Crystal record: Hf2RhZn3 (P4mm)

Hf2RhZn3 was modelled from Hf2RhAu3 (P4mm) by replacing Au by Zn.

How was it computed?
VASP relaxed the cell in r2SCAN, with PBE PAW potentials (Zn, Rh_pv, Hf_pv), a 500 eV cutoff, Gaussian smearing of 0.1 eV. A copy was also relaxed with PBEsol (GPAW) and the machine-learned potential PET-MAD-S 1.6.

Computing times, on virtual CPUs of a shared AMD EPYC server
Method | k-points | One run
r2SCAN (VASP) | 11×11×5 | not given
PBEsol (GPAW) | 11×11×5 | 2.5 min on 2 CPUs
PET-MAD-S 1.6 | n/a | under 1 s on 1 CPU
One run is the wall time to compute the 6-atom cell from scratch, at fixed geometry with those k-points, plus any analysis of its bands, orbitals and charges, which differs between methods.

The cell's proportions changed by 34% as it relaxed. Optical values are for the mean permittivity over polarisations, from direct transitions, broadened by 0.1 eV or more, and lack excitons, local fields and phonons. They have a k-mesh of their own (18×18×8), which can leave them a few per cent off. Free electrons have Gaussian fillings of 0.2 eV here, and an assumed damping of 0.1 eV. In tests on known metals, the reflectance of orange or red light was typically 5 points off, but up to 30 in coloured ones such as copper and gold. In tests on known crystals, the index and extinction at 193 nm were typically 0.1 off, and at times 0.6. The density of states is a broadened average over interpolated bands, and can be 20% or more from the value at the Fermi level itself.

Where are the atoms?
data_Hf2RhZn3
_symmetry_space_group_name_H-M 'P4mm'
_symmetry_Int_Tables_number 99
_cell_length_a 3.093
_cell_length_b 3.093
_cell_length_c 10.279
_cell_angle_alpha 90
_cell_angle_beta 90
_cell_angle_gamma 90
loop_
_atom_site_label
_atom_site_fract_x
_atom_site_fract_y
_atom_site_fract_z
Rh1 0 0 0.3221
Hf1 0 0 0.9993
Hf2 0.5 0.5 0.4766
Zn1 0 0 0.6707
Zn2 0.5 0.5 0.177
Zn3 0.5 0.5 0.8121

What does the calculation predict?
Property | r2SCAN | PBEsol | PET-MAD-S 1.6
Formation energy (eV/atom) | −0.352 | −0.328 | −0.354
Volume per atom (Å³) | 16.39 | 16.13 | 16.38
Reflectance at 589 nm (%) | 56.8 | 56.7 | n/a
Refractive index at 589 nm | 2.83 | 2.54 | n/a
Extinction coefficient at 193 nm | 2.46 | 2.30 | n/a
Bulk modulus (GPa) | n/a | n/a | 114
Density of states at E_F (states/eV per atom) | 0.61 | 0.67 | n/a

It has no band gap in r2SCAN.

What is known of its stability?
At 0 K, PET-MAD-S 1.6 finds no imaginary vibration in a supercell of 24 atoms.